SnPb5SeTeS4 (Pm)

SnPb5SeTeS4 was built from SnGe5SeTe5 (Pm; itself made from GeTe by substitution) by replacing Ge by Pb, then replacing 80% of the Te by S in an ordered pattern.

VASP relaxed the cell in HSE06, with PBE PAW potentials (S, Se, Sn_d, Te_GW, Pb_d), a 450 eV cutoff, Gaussian smearing of 0.02 eV, 25% exact exchange screened at 0.2 1/Å, and energies, forces and stresses corrected to twice the k-points along each axis by r2SCAN's change. A copy was also relaxed with r2SCAN (VASP) and the machine-learned potential PET-OMat-S.

Computing times, on virtual CPUs of a shared Intel Xeon server
Method | k-points | One run
HSE06 (VASP) | 2×3×2 | 5.4 min on 16 CPUs
r2SCAN (VASP) | 4×6×3 | 3.4 min on 4 CPUs
r2SCAN-L (VASP) | 4×6×3 | 5.6 min on 2 CPUs
PET-OMat-S | n/a | under 1 s on 1 CPU
One run is the wall time to compute the 12-atom cell from scratch, at fixed geometry with those k-points, plus any analysis of its bands, orbitals and charges, which differs between methods. Semilocal runs correct the energies, forces and stresses of HSE06 (VASP) for a coarse k-mesh, and a single run's time leaves them out.

Spin-orbit coupling is left out of the properties listed below, though the crystal holds Pb and Te. The formation energy's elemental references include the S8 molecule. The HSE06 k-mesh is coarse, which can put its gap about 0.1 eV off.

Band gap (eV): HSE06 gives 0.81, r2SCAN gives 0.62
Formation energy (eV/atom): HSE06 gives −0.487, r2SCAN gives −0.578, PET-OMat-S gives −0.486
Volume per atom (Å³): HSE06 gives 28.69, r2SCAN gives 28.75, PET-OMat-S gives 29.24
Bulk modulus (GPa): PET-OMat-S gives 33

In HSE06 the valence edge is mainly Pb s, S p and Te p. PBEsol in the program VASP disagrees on the band gap, giving 0.00 eV.

At 0 K, PET-OMat-S finds no imaginary vibration in a supercell of 24 atoms. Its HSE06 energy of mixing from SnPb5SeTe5 and SnPb5SeS5 in the Pm structure is +21 meV/atom.

The crystal is monoclinic (Pm). Its primitive cell in extended XYZ format, in Å:
12
Lattice="7.6176 0 0.0719 0 4.272 0 0.1007 0 10.5801" pbc="T T T"
Pb 0.11 0 0.033
Pb 5.384 0 7.093
Pb 2.557 0 3.34
Pb 3.884 2.136 0.151
Pb 6.561 2.136 3.671
Se 6.443 2.136 8.965
Sn 1.403 2.136 7.301
S 2.385 0 8.746
S 7.526 0 5.277
S 4.893 0 1.722
S 1.27 2.136 1.706
Te 3.792 2.136 5.326